Relaxed structures: TiTaAl6

Biaxial strain was applied to TiTaAl6 in the (001) plane. Positive strain is tensile. The atoms and the rest of the lattice relaxed, so that the only stress is the imposed one.

TiTaAl6 (P4/mmm), -1% biaxial strain in the (001) plane, relaxed in PBE (GPAW):
{"group": "P4/mmm", "cell": {"a": 3.811, "c": 8.657}, "sites": [["Al", "1b", 0, 0, 0.5], ["Al", "1c", 0.5, 0.5, 0], ["Al", "4i", 0, 0.5, 0.2514], ["Ta", "1a", 0, 0, 0], ["Ti", "1d", 0.5, 0.5, 0.5]]}

TiTaAl6 (P4/mmm), -0.5% biaxial strain in the (001) plane, relaxed in PBE (GPAW):
{"group": "P4/mmm", "cell": {"a": 3.83, "c": 8.64}, "sites": [["Al", "1b", 0, 0, 0.5], ["Al", "1c", 0.5, 0.5, 0], ["Al", "4i", 0, 0.5, 0.2513], ["Ta", "1a", 0, 0, 0], ["Ti", "1d", 0.5, 0.5, 0.5]]}

TiTaAl6 (P4/mmm), +0.5% biaxial strain in the (001) plane, relaxed in PBE (GPAW):
{"group": "P4/mmm", "cell": {"a": 3.868, "c": 8.606}, "sites": [["Al", "1b", 0, 0, 0.5], ["Al", "1c", 0.5, 0.5, 0], ["Al", "4i", 0, 0.5, 0.2512], ["Ta", "1a", 0, 0, 0], ["Ti", "1d", 0.5, 0.5, 0.5]]}

TiTaAl6 (P4/mmm), +1% biaxial strain in the (001) plane, relaxed in PBE (GPAW):
{"group": "P4/mmm", "cell": {"a": 3.887, "c": 8.589}, "sites": [["Al", "1b", 0, 0, 0.5], ["Al", "1c", 0.5, 0.5, 0], ["Al", "4i", 0, 0.5, 0.2511], ["Ta", "1a", 0, 0, 0], ["Ti", "1d", 0.5, 0.5, 0.5]]}

TiTaAl6 (P4/mmm), +1% biaxial strain in the (001) plane, other dimensions held, relaxed in PBE (GPAW):
{"group": "P4/mmm", "cell": {"a": 3.887, "c": 8.625}, "sites": [["Al", "1b", 0, 0, 0.5], ["Al", "1c", 0.5, 0.5, 0], ["Al", "4i", 0, 0.5, 0.251], ["Ta", "1a", 0, 0, 0], ["Ti", "1d", 0.5, 0.5, 0.5]]}
